Relaxed structures: Pd5SnSi

One point defect at a time was put into Pd5SnSi: Si vacancy; Pd vacancy (12-fold site); Sn vacancy. The perfect cell has 28 atoms. Its lattice was held, and the atoms relaxed.

Pd5SnSi (P4/mmm), relaxed in r2SCAN+rVV10:
{"group": "P4/mmm", "cell": {"a": 3.959, "c": 6.909}, "sites": [["Pd", "1a", 0, 0, 0], ["Pd", "4i", 0, 0.5, 0.2953], ["Si", "1b", 0, 0, 0.5], ["Sn", "1c", 0.5, 0.5, 0]]}

A neutral Si vacancy in Pd5SnSi (P4/mmm), 28-atom cell, relaxed in r2SCAN:
{"group": "I4/mmm", "cell": {"a": 7.948, "c": 13.873}, "sites": [["Pd", "4d", 0, 0.5, 0.25], ["Pd", "4e", 0, 0, 0.2485], ["Pd", "16n", 0, 0.2479, 0.1011], ["Pd", "16n", 0, 0.2501, 0.3978], ["Si", "2b", 0, 0, 0.5], ["Si", "4c", 0, 0.5, 0], ["Sn", "8f", 0.25, 0.25, 0.25]]}

A neutral Si vacancy in Pd5SnSi (P4/mmm), 28-atom cell, relaxed in PBEsol:
{"group": "I4/mmm", "cell": {"a": 7.904, "c": 13.775}, "sites": [["Pd", "4d", 0, 0.5, 0.25], ["Pd", "4e", 0, 0, 0.2487], ["Pd", "16n", 0, 0.247, 0.1011], ["Pd", "16n", 0, 0.2503, 0.3974], ["Si", "2b", 0, 0, 0.5], ["Si", "4c", 0, 0.5, 0], ["Sn", "8f", 0.25, 0.25, 0.25]]}

A neutral Si vacancy in Pd5SnSi (P4/mmm), 28-atom cell, relaxed in r2SCAN+rVV10:
{"group": "I4/mmm", "cell": {"a": 7.919, "c": 13.817}, "sites": [["Pd", "4d", 0, 0.5, 0.25], ["Pd", "4e", 0, 0, 0.2487], ["Pd", "16n", 0, 0.2473, 0.1009], ["Pd", "16n", 0, 0.2502, 0.3976], ["Si", "2b", 0, 0, 0.5], ["Si", "4c", 0, 0.5, 0], ["Sn", "8f", 0.25, 0.25, 0.25]]}

A neutral Pd vacancy (12-fold site) in Pd5SnSi (P4/mmm), 28-atom cell, relaxed in r2SCAN:
{"group": "I4/mmm", "cell": {"a": 7.948, "c": 13.873}, "sites": [["Pd", "2b", 0, 0, 0.5], ["Pd", "4c", 0, 0.5, 0], ["Pd", "16n", 0, 0.2497, 0.3509], ["Pd", "16n", 0, 0.2498, 0.1452], ["Si", "4d", 0, 0.5, 0.25], ["Si", "4e", 0, 0, 0.2473], ["Sn", "8h", 0.2475, 0.2475, 0]]}

A neutral Pd vacancy (12-fold site) in Pd5SnSi (P4/mmm), 28-atom cell, relaxed in PBEsol:
{"group": "I4/mmm", "cell": {"a": 7.904, "c": 13.775}, "sites": [["Pd", "2b", 0, 0, 0.5], ["Pd", "4c", 0, 0.5, 0], ["Pd", "16n", 0, 0.2497, 0.3516], ["Pd", "16n", 0, 0.2499, 0.1452], ["Si", "4d", 0, 0.5, 0.25], ["Si", "4e", 0, 0, 0.2477], ["Sn", "8h", 0.247, 0.247, 0]]}

A neutral Pd vacancy (12-fold site) in Pd5SnSi (P4/mmm), 28-atom cell, relaxed in r2SCAN+rVV10:
{"group": "I4/mmm", "cell": {"a": 7.919, "c": 13.817}, "sites": [["Pd", "2b", 0, 0, 0.5], ["Pd", "4c", 0, 0.5, 0], ["Pd", "16n", 0, 0.2497, 0.1451], ["Pd", "16n", 0, 0.2497, 0.3512], ["Si", "4d", 0, 0.5, 0.25], ["Si", "4e", 0, 0, 0.2475], ["Sn", "8h", 0.2472, 0.2472, 0]]}

A neutral Sn vacancy in Pd5SnSi (P4/mmm), 28-atom cell, relaxed in r2SCAN:
{"group": "I4/mmm", "cell": {"a": 7.948, "c": 13.873}, "sites": [["Pd", "8h", 0.2442, 0.2442, 0.5], ["Pd", "16n", 0, 0.2488, 0.3509], ["Pd", "16n", 0, 0.2504, 0.1458], ["Si", "8f", 0.25, 0.25, 0.25], ["Sn", "2a", 0, 0, 0], ["Sn", "4c", 0, 0.5, 0]]}

A neutral Sn vacancy in Pd5SnSi (P4/mmm), 28-atom cell, relaxed in PBEsol:
{"group": "I4/mmm", "cell": {"a": 7.904, "c": 13.775}, "sites": [["Pd", "8h", 0.2436, 0.2436, 0.5], ["Pd", "16n", 0, 0.2483, 0.3515], ["Pd", "16n", 0, 0.2505, 0.1455], ["Si", "8f", 0.25, 0.25, 0.25], ["Sn", "2a", 0, 0, 0], ["Sn", "4c", 0, 0.5, 0]]}

A neutral Sn vacancy in Pd5SnSi (P4/mmm), 28-atom cell, relaxed in r2SCAN+rVV10:
{"group": "I4/mmm", "cell": {"a": 7.919, "c": 13.817}, "sites": [["Pd", "8h", 0.2436, 0.2436, 0.5], ["Pd", "16n", 0, 0.2483, 0.3513], ["Pd", "16n", 0, 0.2505, 0.1456], ["Si", "8f", 0.25, 0.25, 0.25], ["Sn", "2a", 0, 0, 0], ["Sn", "4c", 0, 0.5, 0]]}
